Mg3Y2Co2 (C2/m)

The starting structure is a calculated one from the Alexandria database (agm003312348).

How was it computed?
VASP relaxed the cell in r2SCAN, with PBE PAW potentials (Mg, Co, Y_sv), a 450 eV cutoff, Gaussian smearing of 0.1 eV. A copy was also relaxed with PBEsol (VASP) and the machine-learned potential MACE-MPA-0.

Computing times, on virtual CPUs of a shared Intel Xeon server
Method | k-points | One run
r2SCAN (VASP) | 9×9×5 | not given
r2SCAN (GPAW) | 9×9×5 | 8.1 min on 8 CPUs
PBEsol (VASP) | 9×9×5 | not given
mBEEF (VASP) | 9×9×5 | not given
MACE-MPA-0 | n/a | under 1 s on 1 CPU
PBEsol+DMFT (w2dynamics) | 10×10×6 | not given
One run is the wall time to compute the 7-atom cell from scratch, at fixed geometry with those k-points, plus any analysis of its bands, orbitals and charges, which differs between methods. DMFT's k-points and times are for primitive cells, which can have fewer atoms, and one run covers its bands and all the iterations of its loop.

The properties listed below are for a state with no moment on Co. The density of states is a broadened average over interpolated bands, and can be 20% or more from the value at the Fermi level itself.

Where are the atoms?
The crystal is monoclinic (C2/m). Its primitive cell in POSCAR format:
Mg3Y2Co2
1.0
-0.783 4.9794 -2.087
-0.783 4.9794 2.087
6.9209 -0.0263 0
Mg Co Y
3 2 2
Direct
0 0 0
0.319 0.319 0.1436
0.681 0.681 0.8564
0.0733 0.0733 0.6326
0.9267 0.9267 0.3674
0.3708 0.3708 0.6326
0.6292 0.6292 0.3674

What does the calculation predict?
Formation energy (eV/atom): r2SCAN gives −0.043, PBEsol gives −0.115, MACE-MPA-0 gives −0.127
Volume per atom (Å³): r2SCAN gives 20.54, PBEsol gives 20.03, MACE-MPA-0 gives 20.97
Bulk modulus (GPa): MACE-MPA-0 gives 54
Density of states at E_F (states/eV per atom): r2SCAN gives 0.68, PBEsol gives 0.77

It has no band gap in r2SCAN, and the states at the Fermi level are mainly Co d. Dynamical mean-field theory (PBEsol+DMFT in w2dynamics; U = 7.3 eV and J = 0.88 eV on Co d) describes the paramagnet at 600 K. Such results depend on U and J. The paramagnet is a Fermi liquid. It has a mass enhancement of 1.3 and no large unscreened d moment.

What is known of its stability?
At 0 K, MACE-MPA-0 finds no imaginary vibration in a supercell of 56 atoms.